Crystal record: ZnHgSSe (Cc)

ZnHgSSe was modelled from Hg2SSe (I-42d) by replacing 50% of the Hg by Zn in an ordered pattern.

How was it computed?
We optimised the atoms and lattice with plane-wave PBEsol in VASP, keeping the symmetry. We then ran the hybrid HSE06 (VASP) on the result. For comparison we relaxed it with the machine-learned potential MACE-MPA-0.

Computing times, on virtual CPUs of a shared Intel Xeon server
Method | k-points | One run
PBEsol (VASP) | 6×6×6 | not given
r2SCAN (GPAW) | 6×6×6 | 4.4 min on 8 CPUs
HSE06 (VASP) | 3×3×3 | not given
HSE12s (VASP) | 3×3×3 | not given
MACE-MPA-0 | n/a | under 1 s on 1 CPU
One run is the wall time to compute the 8-atom cell from scratch, at fixed geometry with those k-points, plus any analysis of its bands, orbitals and charges, which differs between methods. Semilocal runs correct the energies, forces and stresses of HSE12s (VASP) for a coarse k-mesh, and a single run's time leaves them out.

Spin-orbit coupling is left out of the properties listed below, though the crystal holds Hg. The formation energy's elemental references include the S8 molecule.

What does the calculation predict?
Property | Method and value
Band gap (eV) | PBEsol gives 0.22, HSE06 gives 1.31
Formation energy (eV/atom) | PBEsol gives −0.453, MACE-MPA-0 gives −0.460
Volume per atom (Å³) | PBEsol gives 23.69, MACE-MPA-0 gives 25.09
Bulk modulus (GPa) | PBEsol gives 63, MACE-MPA-0 gives 52

The PBEsol gap is so narrow that the bands may be crossed or inverted. TM in the program VASP has no result, as its relaxation didn't settle in 14 steps.

What is known of its stability?
At 0 K, PBEsol finds no imaginary vibration at the zone centre. Its PBEsol energy of mixing from Hg2SSe and Zn2SSe in the I-42d structure is +7 meV/atom.

Where are the atoms?
The crystal is monoclinic (Cc). Its primitive cell in POSCAR format:
ZnHgSSe
1.0
-2.8678 2.9051 5.6863
2.9051 -2.8678 5.6863
2.8685 2.8685 -5.6676
S Se Zn Hg
2 2 2 2
Direct
0.2813 0.7504 0.5311
0.5004 0.5313 0.0311
0.7163 0.2499 0.4669
0.9999 0.9663 0.9669
0.6072 0.6277 0.4846
0.3777 0.8572 0.9846
0.138 0.1292 0.5173
0.8792 0.388 0.0173